Relaxed structures: CuIn5S4Se4

A uniaxial stress strained CuIn5S4Se4 along [010]. Positive strain is tensile. Indices refer to the conventional cell of the ordered crystal (Cmm2). On the tetragonal axes of the simpler crystal in which S and Se aren't told apart, [010] is of the type <110>. The atoms and the rest of the lattice relaxed, so that the only stress is the imposed one.

CuIn5S4Se4 (Cmm2), -1.5% uniaxial strain along [010], relaxed in r2SCAN (VASP):
{"group": "Cmm2", "cell": {"a": 7.989, "b": 8.075, "c": 11.436}, "sites": [["Cu", "2a", 0, 0, 0.5077], ["In", "2b", 0, 0.5, 0.0024], ["In", "4c", 0.25, 0.25, 0.2579], ["In", "4c", 0.25, 0.25, 0.7328], ["S", "4e", 0, 0.2397, 0.1194], ["S", "4e", 0, 0.247, 0.6086], ["Se", "4d", 0.2245, 0, 0.8821], ["Se", "4d", 0.2411, 0.5, 0.3942]]}

CuIn5S4Se4 (Cmm2), -1.5% uniaxial strain along [010], relaxed in PBE (VASP):
{"group": "Cmm2", "cell": {"a": 8.059, "b": 8.181, "c": 11.574}, "sites": [["Cu", "2a", 0, 0, 0.5074], ["In", "2b", 0, 0.5, 0.0027], ["In", "4c", 0.25, 0.25, 0.2578], ["In", "4c", 0.25, 0.25, 0.7332], ["S", "4e", 0, 0.2405, 0.1193], ["S", "4e", 0, 0.2451, 0.6085], ["Se", "4d", 0.2238, 0, 0.882], ["Se", "4d", 0.2413, 0.5, 0.3942]]}

CuIn5S4Se4 (Cmm2), -3% uniaxial strain along [010], relaxed in r2SCAN (VASP):
{"group": "Cmm2", "cell": {"a": 7.952, "b": 7.981, "c": 11.528}, "sites": [["Cu", "2a", 0, 0, 0.4929], ["In", "2b", 0, 0.5, 0.9984], ["In", "4c", 0.25, 0.25, 0.2677], ["In", "4c", 0.25, 0.25, 0.7428], ["S", "4d", 0.2377, 0, 0.8803], ["S", "4d", 0.2493, 0, 0.3909], ["Se", "4e", 0, 0.2238, 0.1174], ["Se", "4e", 0, 0.2593, 0.6053]]}

CuIn5S4Se4 (Cmm2), -3% uniaxial strain along [010], relaxed in PBE (VASP):
{"group": "Cmm2", "cell": {"a": 8.051, "b": 8.056, "c": 11.663}, "sites": [["Cu", "2a", 0, 0, 0.5068], ["In", "2b", 0, 0.5, 0.0021], ["In", "4c", 0.25, 0.25, 0.2571], ["In", "4c", 0.25, 0.25, 0.7327], ["S", "4e", 0, 0.2383, 0.1197], ["S", "4e", 0, 0.2474, 0.6089], ["Se", "4d", 0.2231, 0, 0.8826], ["Se", "4d", 0.2408, 0.5, 0.3947]]}

CuIn5S4Se4 (Cmm2), -4.5% uniaxial strain along [010], relaxed in r2SCAN (VASP):
{"group": "Cmm2", "cell": {"a": 7.829, "b": 7.974, "c": 11.618}, "sites": [["Cu", "2a", 0, 0, 0.494], ["In", "2b", 0, 0.5, 0.9992], ["In", "4c", 0.25, 0.25, 0.2681], ["In", "4c", 0.25, 0.25, 0.7435], ["S", "4d", 0.2358, 0, 0.8799], ["S", "4d", 0.2488, 0.5, 0.3905], ["Se", "4e", 0, 0.223, 0.1168], ["Se", "4e", 0, 0.2599, 0.6047]]}

CuIn5S4Se4 (Cmm2), -4.5% uniaxial strain along [010], relaxed in PBE (VASP):
{"group": "Cmm2", "cell": {"a": 7.931, "b": 8.044, "c": 11.749}, "sites": [["Cu", "2a", 0, 0, 0.4941], ["In", "2b", 0, 0.5, 0.9987], ["In", "4c", 0.25, 0.25, 0.2678], ["In", "4c", 0.25, 0.25, 0.7436], ["S", "4d", 0.2362, 0, 0.88], ["S", "4d", 0.2497, 0, 0.3907], ["Se", "4e", 0, 0.2224, 0.1168], ["Se", "4e", 0, 0.2597, 0.6047]]}

CuIn5S4Se4 (Cmm2), -4.5% uniaxial strain along [010], other dimensions held, relaxed in r2SCAN (VASP):
{"group": "Cmm2", "cell": {"a": 7.829, "b": 8.0, "c": 11.334}, "sites": [["Cu", "2a", 0, 0, 0.4944], ["In", "2b", 0, 0.5, 0.9998], ["In", "4c", 0.25, 0.25, 0.2687], ["In", "4c", 0.25, 0.25, 0.7434], ["S", "4d", 0.2335, 0, 0.8813], ["S", "4d", 0.2463, 0.5, 0.3925], ["Se", "4e", 0, 0.2209, 0.1149], ["Se", "4e", 0, 0.2623, 0.6022]]}

CuIn5S4Se4 (Cmm2), -4.5% uniaxial strain along [010], other dimensions held, relaxed in PBE (VASP):
{"group": "Cmm2", "cell": {"a": 7.931, "b": 8.067, "c": 11.482}, "sites": [["Cu", "2a", 0, 0, 0.4943], ["In", "2b", 0, 0.5, 0.9993], ["In", "4c", 0.25, 0.25, 0.2683], ["In", "4c", 0.25, 0.25, 0.7435], ["S", "4d", 0.234, 0, 0.8814], ["S", "4d", 0.2478, 0.5, 0.3927], ["Se", "4e", 0, 0.2202, 0.115], ["Se", "4e", 0, 0.2621, 0.6023]]}
